Relaxed structures: CaGaGeH

In CaGaGeH, a fraction x of the Ca atoms was replaced by Sr. Every composition used one cell of 12 atoms with 3 of these sites, and the atoms and the lattice relaxed.

CaGaGeH (P3m1), relaxed in revPBE+D3(BJ) (VASP):
{"group": "P3m1", "cell": {"a": 4.108, "c": 4.601}, "sites": [["Ca", "1b", "1/3", "2/3", 0.9952], ["Ga", "1a", 0, 0, 0.5635], ["Ge", "1c", "2/3", "1/3", 0.4201], ["H", "1a", 0, 0, 0.9399]]}

CaGaGeH (P3m1), relaxed in PW91 (SIESTA):
{"group": "P3m1", "cell": {"a": 4.157, "c": 4.802}, "sites": [["Ca", "1b", "1/3", "2/3", 0.0011], ["Ga", "1a", 0, 0, 0.4343], ["Ge", "1c", "2/3", "1/3", 0.5784], ["H", "1a", 0, 0, 0.0674]]}

SrCa2Ga3Ge3H3 (R3), relaxed in revPBE+D3(BJ) (VASP):
{"group": "R3", "cell": {"a": 7.176, "c": 14.07}, "sites": [["Ca", "3a", 0, 0, 0.6689], ["Ca", "3a", 0, 0, 0.9993], ["Ga", "9b", 0.0072, 0.6712, 0.8125], ["Ge", "9b", 0.0033, 0.3404, 0.1914], ["H", "9b", 0.0132, 0.6774, 0.6889], ["Sr", "3a", 0, 0, 0.3345]]}

SrCa2Ga3Ge3H3 (R3), relaxed in r2SCAN (our DFT code):
{"group": "R3", "cell": {"a": 7.178, "c": 14.561}, "sites": [["Ca", "3a", 0, 0, 0.3305], ["Ca", "3a", 0, 0, 0.9997], ["Ga", "9b", 0.0064, 0.6709, 0.1456], ["Ge", "9b", 0.003, 0.3396, 0.5221], ["H", "9b", 0.0132, 0.6771, 0.0272], ["Sr", "3a", 0, 0, 0.6661]]}

SrCa2Ga3Ge3H3 (R3), relaxed in PW91 (SIESTA):
{"group": "R3", "cell": {"a": 7.266, "c": 14.649}, "sites": [["Ca", "3a", 0, 0, 0.0013], ["Ca", "3a", 0, 0, 0.3316], ["Ga", "9b", 0.0071, 0.6712, 0.145], ["Ge", "9b", 0.0032, 0.3403, 0.5245], ["H", "9b", 0.0137, 0.6777, 0.0243], ["Sr", "3a", 0, 0, 0.6668]]}

Sr2CaGa3Ge3H3 (R3), relaxed in revPBE+D3(BJ) (VASP):
{"group": "R3", "cell": {"a": 7.236, "c": 14.318}, "sites": [["Ca", "3a", 0, 0, 0.9998], ["Ga", "9b", 0.0024, 0.6738, 0.1462], ["Ge", "9b", 0.0069, 0.3371, 0.5229], ["H", "9b", 0.0022, 0.6804, 0.0244], ["Sr", "3a", 0, 0, 0.3327], ["Sr", "3a", 0, 0, 0.6682]]}

Sr2CaGa3Ge3H3 (R3), relaxed in PW91 (SIESTA):
{"group": "R3", "cell": {"a": 7.323, "c": 14.88}, "sites": [["Ca", "3a", 0, 0, 0.9989], ["Ga", "9b", 0.0023, 0.6738, 0.1453], ["Ge", "9b", 0.007, 0.3369, 0.5228], ["H", "9b", 0.0023, 0.681, 0.0262], ["Sr", "3a", 0, 0, 0.3318], ["Sr", "3a", 0, 0, 0.6677]]}

SrGaGeH (P3m1), relaxed in revPBE+D3(BJ) (VASP):
{"group": "P3m1", "cell": {"a": 4.213, "c": 4.848}, "sites": [["Ga", "1a", 0, 0, 0.5599], ["Ge", "1c", "2/3", "1/3", 0.4372], ["H", "1a", 0, 0, 0.9207], ["Sr", "1b", "1/3", "2/3", 0.001]]}

SrGaGeH (P3m1), relaxed in r2SCAN (our DFT code):
{"group": "P3m1", "cell": {"a": 4.212, "c": 4.992}, "sites": [["Ga", "1a", 0, 0, 0.4386], ["Ge", "1c", "2/3", "1/3", 0.5562], ["H", "1a", 0, 0, 0.0922], ["Sr", "1b", "1/3", "2/3", 0.9943]]}
